Relaxed structures: Si2CGe

In Si2CGe, every Si atom was replaced by Sn or Pb. Each began in the structure of Si2CGe, and the atoms and the lattice relaxed within its symmetry.

Si2CGe (Cm), relaxed in PBE (Quantum ESPRESSO):
{"group": "Cm", "cell": {"a": 11.499, "b": 3.442, "c": 6.226, "beta": 99.56}, "sites": [["C", "2a", 0.0052, 0, 0.0304], ["C", "2a", 0.2434, 0.5, 0.2226], ["Ge", "2a", 0.2547, 0, 0.7561], ["Ge", "2a", 0.4959, 0, 0.504], ["Si", "2a", 0.1752, 0, 0.0878], ["Si", "2a", 0.2, 0.5, 0.5061], ["Si", "2a", 0.415, 0.5, 0.2695], ["Si", "2a", 0.4607, 0, 0.8734]]}

Sn2CGe (Cm), relaxed in PBE (Quantum ESPRESSO):
{"group": "Cm", "cell": {"a": 13.106, "b": 3.958, "c": 7.021, "beta": 99.78}, "sites": [["C", "2a", 0.0035, 0, 0.0214], ["C", "2a", 0.2438, 0.5, 0.2297], ["Ge", "2a", 0.2543, 0, 0.7597], ["Ge", "2a", 0.4967, 0, 0.497], ["Sn", "2a", 0.1768, 0, 0.0876], ["Sn", "2a", 0.1991, 0.5, 0.5214], ["Sn", "2a", 0.4184, 0.5, 0.2748], ["Sn", "2a", 0.4573, 0, 0.8584]]}

Pb2CGe (Cm), relaxed in PBE (Quantum ESPRESSO):
{"group": "Cm", "cell": {"a": 13.765, "b": 4.079, "c": 7.429, "beta": 99.3}, "sites": [["C", "2a", 0.0027, 0, 0.0216], ["C", "2a", 0.2449, 0.5, 0.2313], ["Ge", "2a", 0.2538, 0, 0.7599], ["Ge", "2a", 0.499, 0, 0.5008], ["Pb", "2a", 0.1764, 0, 0.0861], ["Pb", "2a", 0.1989, 0.5, 0.5191], ["Pb", "2a", 0.4187, 0.5, 0.2744], ["Pb", "2a", 0.4556, 0, 0.8568]]}
